Relaxed structures: Ag3Bi2SbSe6

Shear strain was applied to Ag3Bi2SbSe6 between [1-100] and [0001]. The strain is the decrease of the right angle between them, in hundredths of a radian. Only the atoms relaxed in the strained cells.

Ag3Bi2SbSe6 (P-3m1), +1.2% shear strain between [1-100] and [0001], relaxed in r2SCAN (VASP):
{"group": "C2/m", "cell": {"a": 7.184, "b": 4.147, "c": 19.7, "beta": 90.69}, "sites": [["Ag", "2d", 0, 0.5, 0.5], ["Ag", "4i", 0.1669, 0, 0.1631], ["Bi", "4i", 0.1665, 0, 0.6683], ["Sb", "2b", 0, 0.5, 0], ["Se", "4i", 0.0017, 0.5, 0.7567], ["Se", "4i", 0.1646, 0, 0.9163], ["Se", "4i", 0.1693, 0, 0.42]]}

Ag3Bi2SbSe6 (P-3m1), +1.2% shear strain between [1-100] and [0001], relaxed in PBE (VASP):
{"group": "C2/m", "cell": {"a": 7.234, "b": 4.176, "c": 19.75, "beta": 90.69}, "sites": [["Ag", "2d", 0, 0.5, 0.5], ["Ag", "4i", 0.1668, 0, 0.1631], ["Bi", "4i", 0.1666, 0, 0.6683], ["Sb", "2b", 0, 0.5, 0], ["Se", "4i", 0.0019, 0.5, 0.7574], ["Se", "4i", 0.1646, 0, 0.9159], ["Se", "4i", 0.1692, 0, 0.4206]]}

Ag3Bi2SbSe6 (P-3m1), +2.4% shear strain between [1-100] and [0001], relaxed in r2SCAN (VASP):
{"group": "C2/m", "cell": {"a": 7.184, "b": 4.147, "c": 19.701, "beta": 91.38}, "sites": [["Ag", "2d", 0, 0.5, 0.5], ["Ag", "4i", 0.1671, 0, 0.163], ["Bi", "4i", 0.1664, 0, 0.6683], ["Sb", "2b", 0, 0.5, 0], ["Se", "4i", 0.0035, 0.5, 0.7567], ["Se", "4i", 0.1626, 0, 0.9164], ["Se", "4i", 0.1717, 0, 0.4199]]}

Ag3Bi2SbSe6 (P-3m1), +2.4% shear strain between [1-100] and [0001], relaxed in PBE (VASP):
{"group": "C2/m", "cell": {"a": 7.234, "b": 4.176, "c": 19.751, "beta": 91.38}, "sites": [["Ag", "2d", 0, 0.5, 0.5], ["Ag", "4i", 0.1669, 0, 0.1631], ["Bi", "4i", 0.1666, 0, 0.6683], ["Sb", "2b", 0, 0.5, 0], ["Se", "4i", 0.0039, 0.5, 0.7573], ["Se", "4i", 0.1626, 0, 0.916], ["Se", "4i", 0.1715, 0, 0.4205]]}

Ag3Bi2SbSe6 (P-3m1), +3.6% shear strain between [1-100] and [0001], relaxed in r2SCAN (VASP):
{"group": "C2/m", "cell": {"a": 7.185, "b": 4.147, "c": 19.702, "beta": 92.06}, "sites": [["Ag", "2d", 0, 0.5, 0.5], ["Ag", "4i", 0.1672, 0, 0.163], ["Bi", "4i", 0.1665, 0, 0.6683], ["Sb", "2b", 0, 0.5, 0], ["Se", "4i", 0.0057, 0.5, 0.7566], ["Se", "4i", 0.1607, 0, 0.9165], ["Se", "4i", 0.1737, 0, 0.4199]]}

Ag3Bi2SbSe6 (P-3m1), +3.6% shear strain between [1-100] and [0001], relaxed in PBE (VASP):
{"group": "C2/m", "cell": {"a": 7.235, "b": 4.176, "c": 19.753, "beta": 92.06}, "sites": [["Ag", "2d", 0, 0.5, 0.5], ["Ag", "4i", 0.1669, 0, 0.1631], ["Bi", "4i", 0.1666, 0, 0.6683], ["Sb", "2b", 0, 0.5, 0], ["Se", "4i", 0.0062, 0.5, 0.7572], ["Se", "4i", 0.1606, 0, 0.916], ["Se", "4i", 0.1734, 0, 0.4205]]}
